Orthorhombic BaCr2Nb2O9 from first principles

The starting structure is that of SrBi2Nb2O9 (Cmc21), with Bi replaced by Cr, and Sr replaced by Ba.

Method
VASP relaxed the atoms and the lattice in PBE+U, with PBE PAW potentials (O, Cr_pv, Nb_pv, Ba_sv_GW), a 520 eV cutoff, Gaussian smearing of 0.05 eV, U = 3.7 eV on Cr d and 4×4×4 k-points along the computed cell's own vectors. r2SCAN was run once at that geometry, with no U, from the same starting spins. Its potential for Cr has the 3p shell in the core. The spins are collinear and spin–orbit coupling is left out, so no moment has an orbital part. An atom's moment is the part within a sphere round it, so the atoms' moments needn't add up to the cell's. In a test, such moments on V to Ni lay typically 0.2 to 0.4 μB from measured ordered moments. In a test, a search of spin orders like the one below ended with antiparallel spins for three in four known antiferromagnets, and with parallel ones for seven in eight ferromagnets.

Computing times, on virtual CPUs of a shared server
Method | k-points | Work | Runs | Total CPU time
PBE+U (VASP) | 4×4×4 | 1 cell of 28 atoms, relaxed | 4 | 4.7 h
r2SCAN (VASP) | 4×4×4 | 1 cell of 28 atoms, fixed geometry | 1 | 2.4 h
A total includes any relaxation, mostly from another method's geometry, and further runs for band edges, spin states, other properties or references, whose cells and meshes can differ.

A machine-learned potential finds that the relaxed structure, once disturbed, distorts and gains about 15 meV per atom or more. The atoms moved far, or the cell changed much in shape, as it relaxed. So its bonds may not be those of the starting structure. The PBE+U formation energy is against the pure elements, each relaxed by the same method but with no U on Cr. It includes the fitted corrections of Wang et al. (2021) that the Materials Project uses: −0.687 eV for each O and −1.999 eV for each Cr. In a test on known compounds, such values lay typically 0.05 eV per atom from measured enthalpies, and over 0.18 in one case of ten. It doesn't show whether the crystal is stable against other compounds.

Structure
The crystal is orthorhombic (Cmc21). Its 28-atom cell in extended XYZ format, in Å:
28
Lattice="0 5.6636 0 0 0 5.5983 12.2255 -2.8318 0" pbc="T T T"
O 10.451 -0.027 3.819
O 1.774 2.859 1.02
O 10.451 0.027 1.02
O 1.774 2.805 3.819
O 9.981 2.797 3.776
O 2.244 0.035 0.976
O 9.981 2.867 0.976
O 2.244 -0.035 3.776
O 5.919 1.933 4.506
O 6.306 0.898 1.707
O 0 1.234 2.412
O 0 4.429 5.211
O 8.217 -0.716 2.374
O 4.008 3.547 5.173
O 8.217 0.716 5.173
O 4.008 2.116 2.374
O 6.306 -0.898 4.506
O 5.919 3.73 1.707
Cr 7.019 -0.582 0.728
Cr 5.207 3.413 3.527
Cr 7.019 0.582 3.527
Cr 5.207 2.25 0.728
Nb 10.029 1.381 5.298
Nb 10.029 -1.381 2.499
Nb 2.196 4.213 5.298
Nb 2.196 1.451 2.499
Ba 0 1.387 5.258
Ba 0 4.277 2.459

Spin moments in μB, in the same order of atoms:
PBE+U: 0.00 0.00 0.00 0.00 0.00 0.00 0.00 0.00 −0.09 −0.09 0.00 0.00 −0.03 −0.03 −0.03 −0.03 −0.09 −0.09 2.99 2.99 2.99 2.99 0.02 0.02 0.02 0.02 0.00 0.00
r2SCAN: 0.00 0.00 0.00 0.00 0.00 0.00 0.00 0.00 −0.05 −0.05 0.00 0.00 −0.02 −0.02 −0.02 −0.02 −0.05 −0.05 2.92 2.92 2.92 2.92 0.03 0.03 0.03 0.03 0.00 0.00

Results
Net spin moment of the 28-atom cell: PBE+U gives 12.00 μB, r2SCAN gives 12.00 μB
Formation energy: PBE+U gives −2.756 eV/atom
Volume: PBE+U gives 13.84 Å³ per atom

In PBE+U the state given has parallel spins, and a gap at the computed k-points. Its spins started with sizes of 4 μB on Cr and 0.6 μB on Nb. The crystal was first relaxed from a start with parallel spins, and two other patterns of signs were then tried at that geometry. The first state is the one given. The nearest other had antiparallel spins that cancel, and lay 16 meV per atom of Cr above it. An order that wasn't tried may lie lower. The relaxation kept the symmetry of the atoms and their starting spins. Any distortions of under 0.02 Å were then averaged out.